La3Mn8B6 (Fmmm)

The starting structure is that of La3Ru8B6 (Fmmm), with Ru replaced by Mn.

Method
VASP relaxed the atoms and the lattice in PBE, with PBE PAW potentials (B, Mn_pv, La), a 520 eV cutoff, Gaussian smearing of 0.1 eV and 6×6×6 k-points along the computed cell's own vectors. The spins are collinear and spin–orbit coupling is left out, so no moment has an orbital part. An atom's moment is the part within a sphere round it, so the atoms' moments needn't add up to the cell's. In a test, such moments on V to Ni lay typically 0.2 to 0.4 μB from measured ordered moments. In a test, a search of spin orders like the one below ended with antiparallel spins for three in four known antiferromagnets, and with parallel ones for seven in eight ferromagnets.

Computing times, on virtual CPUs of a shared Intel Xeon server
Method | k-points | Work | Runs | Total CPU time
PBE (VASP) | 6×6×6 | 1 cell of 17 atoms, relaxed | 5 | 18 h
A total includes any relaxation, mostly from another method's geometry, and further runs for band edges, spin states, other properties or references, whose cells and meshes can differ.

The PBE formation energy is against the pure elements, each relaxed by the same method, and has no fitted corrections. In a test on known compounds, such values lay typically 0.05 eV per atom from measured enthalpies, and over 0.18 in one case of ten. It doesn't show whether the crystal is stable against other compounds.

Results
Property | Method and value
Net spin moment of the 17-atom cell | PBE gives 13.91 μB
Formation energy | PBE gives −0.215 eV/atom
Volume | PBE gives 12.91 Å³ per atom

In PBE the state given has parallel spins, and no gap or one of under 0.1 eV. Its spins started with sizes of 4 μB on Mn. The crystal was first relaxed from a start with parallel spins, and two other patterns of signs were then tried at that geometry. The first state is the one given. The nearest other had antiparallel spins that cancel, and lay 98 meV per atom of Mn above it. An order that wasn't tried may lie lower. The relaxation kept the symmetry of the atoms and their starting spins. Any distortions of under 0.02 Å were then averaged out.

Structure
The crystal is orthorhombic (Fmmm). Its 17-atom cell in extended XYZ format, in Å:
17
Lattice="5.3464 0 0 -2.6732 -4.7634 0 -2.6732 0 -8.6144" pbc="T T T"
B 0 -3.19 0
B 2.673 -1.573 0
B 2.673 -1.593 -2.946
B 0 -3.17 -2.946
B -2.673 -3.17 -5.669
B 0 -1.593 -5.669
Mn -1.337 -2.382 -1.486
Mn 2.673 0 -1.453
Mn 0 0 -7.161
Mn 1.337 -2.382 -4.307
Mn -1.337 -2.382 -4.307
Mn 1.337 -2.382 -7.128
Mn -1.337 -2.382 -7.128
Mn 1.337 -2.382 -1.486
La 0 0 0
La 0 0 -3.164
La 2.673 0 -5.451

Spin moments in μB, in the same order of atoms:
PBE: −0.13 −0.13 −0.12 −0.12 −0.12 −0.12 1.89 2.07 2.07 1.41 1.41 1.89 1.89 1.89 −0.06 −0.04 −0.04